Relaxed structures: Ba6PtAu2Zn

One point defect at a time was put into Ba6PtAu2Zn: Ba vacancy (site 1 of 2); Zn-on-Au antisite (next to 1 Zn); Au vacancy (next to 6 Ba and 1 Pt). The perfect cell has 30 atoms. Its lattice was held, and the atoms relaxed.

Ba6PtAu2Zn (R3), relaxed in r2SCAN:
{"group": "R3", "cell": {"a": 8.168, "c": 22.065}, "sites": [["Au", "3a", 0, 0, 0.2427], ["Au", "3a", 0, 0, 0.7246], ["Ba", "9b", 0.0032, 0.662, 0.4928], ["Ba", "9b", 0.0096, 0.376, 0.6671], ["Pt", "3a", 0, 0, 0.0875], ["Zn", "3a", 0, 0, 0.6014]]}

Ba6PtAu2Zn (R3), relaxed in PBEsol:
{"group": "R3", "cell": {"a": 7.99, "c": 21.462}, "sites": [["Au", "3a", 0, 0, 0.2377], ["Au", "3a", 0, 0, 0.7249], ["Ba", "9b", 0.0086, 0.3796, 0.6672], ["Ba", "9b", 0.0121, 0.6714, 0.4929], ["Pt", "3a", 0, 0, 0.0922], ["Zn", "3a", 0, 0, 0.6006]]}

A neutral Ba vacancy (site 1 of 2) in Ba6PtAu2Zn (R3), 30-atom cell, relaxed in r2SCAN:
29
Lattice="-4.0839 7.0736 0 4.0839 7.0736 0 0 0 -22.0654" pbc="T T T"
Au -0.01 9.484 -20.903
Pt -0.013 0.062 -20.333
Ba -2.699 9.43 -18.662
Ba 1.288 11.888 -18.651
Ba 1.418 7.239 -18.635
Au 0.028 0.11 -16.711
Zn 0.013 4.846 -16.227
Ba -1.432 7.454 -14.694
Ba 2.622 9.357 -14.692
Ba -1.075 11.877 -14.74
Au 0.054 4.877 -13.358
Pt 0.041 9.583 -12.927
Ba -2.664 4.657 -11.138
Ba 1.203 7.34 -11.095
Ba -2.433 9.839 -11.074
Au 0.017 9.698 -8.854
Zn -0.171 11.894 -7.544
Ba -1.153 2.636 -7.386
Ba -1.179 6.917 -7.369
Au -0.054 14.018 -6.041
Pt -0.196 4.762 -5.272
Ba -2.658 9.5 -4.102
Ba 1.433 7.085 -3.96
Ba 1.188 11.817 -3.979
Au -0.039 4.732 -2.254
Zn -0.027 9.469 -1.561
Ba -1.071 2.354 -0.162
Ba -1.574 6.873 -0.157
Ba 2.559 5.032 -0.103

A neutral Ba vacancy (site 1 of 2) in Ba6PtAu2Zn (R3), 30-atom cell, relaxed in PBEsol:
29
Lattice="-3.9948 6.9191 0 3.9948 6.9191 0 0 0 -21.4621" pbc="T T T"
Au 0.001 9.283 -20.311
Pt -0.003 0.065 -19.639
Ba -2.674 4.64 -18.132
Ba 1.306 7.067 -18.117
Ba -2.603 9.309 -18.142
Au 0.027 0.101 -16.396
Zn 0.016 4.733 -15.762
Ba -1.436 7.302 -14.312
Ba 2.565 9.104 -14.309
Ba -1.015 11.633 -14.348
Au 0.05 4.761 -12.996
Pt 0.042 9.363 -12.559
Ba -2.605 4.58 -10.84
Ba 1.201 7.139 -10.794
Ba -2.42 9.595 -10.784
Au 0.012 9.468 -8.656
Zn -0.296 11.609 -7.312
Ba -1.115 2.595 -7.21
Ba -1.15 6.77 -7.184
Au 3.933 6.817 -5.881
Pt -0.167 4.67 -5.136
Ba -2.57 9.279 -3.998
Ba 1.148 11.574 -3.863
Ba 1.412 6.977 -3.848
Au -0.027 4.635 -2.201
Zn -0.022 9.267 -1.523
Ba -1.009 2.297 -0.135
Ba 2.51 4.958 -0.077
Ba -1.548 6.71 -0.12

A neutral Zn-on-Au antisite (next to 1 Zn) in Ba6PtAu2Zn (R3), 30-atom cell, relaxed in r2SCAN:
30
Lattice="-4.0839 7.0736 0 4.0839 7.0736 0 0 0 -22.0654" pbc="T T T"
Ba -1.051 2.279 -22.016
Ba 2.636 5.024 -22.016
Ba -1.585 6.845 -22.016
Au 0 9.431 -20.759
Pt 0 0 -20.079
Ba 1.35 7.124 -18.517
Ba -2.674 9.416 -18.517
Ba 1.323 11.754 -18.517
Au 0 0 -16.714
Zn 0 4.716 -16.135
Ba -1.457 7.4 -14.69
Ba 2.487 9.186 -14.69
Ba -1.031 11.709 -14.69
Au 0 4.716 -13.45
Pt 0 9.431 -12.683
Ba 1.286 2.401 -11.222
Ba -2.648 4.759 -11.222
Ba 1.362 6.987 -11.222
Au 0 9.431 -9.548
Zn 0 0 -8.739
Ba -1.531 2.75 -7.422
Ba 2.468 4.372 -7.422
Ba -0.937 7.025 -7.422
Zn 0 0 -6.199
Pt 0 4.716 -5.456
Ba 1.331 2.387 -3.809
Ba -2.682 4.728 -3.809
Ba 1.352 7.033 -3.809
Au 0 4.716 -1.928
Zn 0 9.431 -1.406

A neutral Zn-on-Au antisite (next to 1 Zn) in Ba6PtAu2Zn (R3), 30-atom cell, relaxed in PBEsol:
30
Lattice="-3.9948 6.9191 0 3.9948 6.9191 0 0 0 -21.4621" pbc="T T T"
Ba -0.993 2.242 -21.425
Ba 2.55 4.938 -21.425
Ba -1.557 6.658 -21.425
Au 0 9.226 -20.192
Pt 0 0 -19.456
Ba 1.256 6.968 -18.023
Ba -2.583 9.267 -18.023
Ba 1.328 11.442 -18.023
Au 0 0 -16.362
Zn 0 4.613 -15.723
Ba -1.447 7.249 -14.296
Ba 2.435 8.961 -14.296
Ba -0.989 11.467 -14.296
Au 0 4.613 -13.07
Pt 0 9.226 -12.304
Ba 1.225 2.352 -10.902
Ba -2.57 4.682 -10.902
Ba 1.345 6.804 -10.902
Au 0 9.226 -9.298
Zn 0 0 -8.535
Ba -1.502 2.71 -7.189
Ba 2.399 4.263 -7.189
Ba -0.896 6.865 -7.189
Zn 0 0 -6.002
Pt 0 4.613 -5.171
Ba 1.369 6.957 -3.696
Ba -2.649 9.174 -3.696
Ba 1.28 11.546 -3.696
Au 0 4.613 -2.017
Zn 0 9.226 -1.386

A neutral Au vacancy (next to 6 Ba and 1 Pt) in Ba6PtAu2Zn (R3), 30-atom cell, relaxed in r2SCAN:
29
Lattice="-4.0839 7.0736 0 4.0839 7.0736 0 0 0 -22.0654" pbc="T T T"
Ba -1.065 2.308 -22.049
Ba 2.617 4.998 -22.049
Ba -1.553 6.841 -22.049
Au 0 9.431 -20.76
Pt 0 0 -20.169
Ba 1.399 7.157 -18.551
Ba -2.67 9.357 -18.551
Ba 1.27 11.781 -18.551
Zn 0 4.716 -16.227
Ba -1.377 7.348 -14.67
Ba 2.492 9.281 -14.67
Ba -1.116 11.665 -14.67
Au 0 4.716 -13.374
Pt 0 9.431 -12.767
Ba 1.351 2.389 -11.182
Ba -2.69 4.709 -11.182
Ba 1.339 7.049 -11.182
Au 0 9.431 -9.371
Zn 0 0 -8.769
Ba -1.466 2.662 -7.346
Ba 2.512 4.473 -7.346
Ba -1.046 7.012 -7.346
Au 0 0 -6.07
Pt 0 4.716 -5.433
Ba 1.309 2.339 -3.839
Ba -2.713 4.771 -3.839
Ba 1.404 7.038 -3.839
Au 0 4.716 -2
Zn 0 9.431 -1.453

A neutral Au vacancy (next to 6 Ba and 1 Pt) in Ba6PtAu2Zn (R3), 30-atom cell, relaxed in PBEsol:
29
Lattice="-3.9948 6.9191 0 3.9948 6.9191 0 0 0 -21.4621" pbc="T T T"
Ba -1.018 2.285 -21.458
Ba 2.525 4.895 -21.458
Ba -1.507 6.658 -21.458
Au 0 9.226 -20.169
Pt 0 0 -19.61
Ba 1.357 7.006 -18.034
Ba -2.601 9.16 -18.034
Ba 1.244 11.51 -18.034
Zn 0 4.613 -15.778
Ba -1.366 7.224 -14.252
Ba 2.416 9.043 -14.252
Ba -1.05 11.409 -14.252
Au 0 4.613 -13.034
Pt 0 9.226 -12.305
Ba 1.242 2.341 -10.872
Ba -2.589 4.673 -10.872
Ba 1.347 6.824 -10.872
Au 0 9.226 -9.231
Zn 0 0 -8.549
Ba -1.456 2.63 -7.142
Ba 2.446 4.343 -7.142
Ba -0.989 6.865 -7.142
Au 0 0 -5.9
Pt 0 4.613 -5.17
Ba 1.41 6.962 -3.741
Ba -2.665 9.136 -3.741
Ba 1.255 11.578 -3.741
Au 0 4.613 -2.09
Zn 0 9.226 -1.421
